Relaxed structures: Co

The outermost plane of Co on both faces of a (110) film of Co was replaced by Ni, Cu or Ir. The film has 6 atoms in its cell. They relaxed, at the in-plane lattice that an earlier step gave it.

A (110) film of Co, about 8 Å thick, spin-polarized, relaxed in PBE:
6
Lattice="2.4849 0 0 0 3.5142 0 0 0 19.2204" pbc="T T F"
Co 1.242 1.757 6.626
Co 0 0 7.692
Co 1.242 1.757 8.993
Co 0 0 10.227
Co 1.242 1.757 11.528
Co 0 0 12.594

A (110) film of Co, about 8 Å thick, with Ni for the outermost Co, spin-polarized, relaxed in PBE:
6
Lattice="2.4849 0 0 0 3.5142 0 0 0 18.9573" pbc="T T F"
Ni 1.242 1.757 6.455
Co 0 0 7.606
Co 1.242 1.757 8.858
Co 0 0 10.099
Co 1.242 1.757 11.351
Ni 0 0 12.502

A (110) film of Co, about 8 Å thick, with Cu for the outermost Co, spin-polarized, relaxed in PBE:
6
Lattice="2.4849 0 0 0 3.5142 0 0 0 18.9573" pbc="T T F"
Cu 1.242 1.757 6.346
Co 0 0 7.657
Co 1.242 1.757 8.852
Co 0 0 10.106
Co 1.242 1.757 11.3
Cu 0 0 12.612

A (110) film of Co, about 8 Å thick, with Ir for the outermost Co, spin-polarized, relaxed in PBE:
6
Lattice="2.4849 0 0 0 3.5142 0 0 0 18.9573" pbc="T T F"
Ir 1.242 1.757 6.295
Co 0 0 7.59
Co 1.242 1.757 8.866
Co 0 0 10.091
Co 1.242 1.757 11.367
Ir 0 0 12.662
